Relaxed structures: CdMgCl4

Biaxial strain was applied to a sheet of CdMgCl4 in its plane. Positive strain is tensile. Only the atoms relaxed in the strained cells.

A sheet of CdMgCl4, +0.8% biaxial strain in its plane, relaxed in PBE (GPAW):
6
Lattice="0 3.7998 0 -6.6244 0 0 0 0 15.8736" pbc="T T F"
Cl -1.199 1.9 6.525
Cl -4.332 0 6.557
Cd 0 0 7.937
Mg -3.312 1.9 7.937
Cl -2.292 0 9.317
Cl -5.425 1.9 9.349

A sheet of CdMgCl4, +1.6% biaxial strain in its plane, relaxed in PBE (GPAW):
6
Lattice="0 3.83 0 -6.6769 0 0 0 0 15.8736" pbc="T T F"
Cl -1.207 1.915 6.54
Cl -4.367 0 6.568
Cd 0 0 7.937
Mg -3.338 1.915 7.937
Cl -2.31 0 9.306
Cl -5.47 1.915 9.333

A sheet of CdMgCl4, +3.2% biaxial strain in its plane, relaxed in PBE (GPAW):
6
Lattice="0 3.8903 0 -6.7821 0 0 0 0 15.8736" pbc="T T F"
Cl -4.436 0 6.59
Cl -1.223 1.945 6.571
Cd 0 0 7.937
Mg -3.391 1.945 7.937
Cl -2.346 0 9.284
Cl -5.559 1.945 9.302
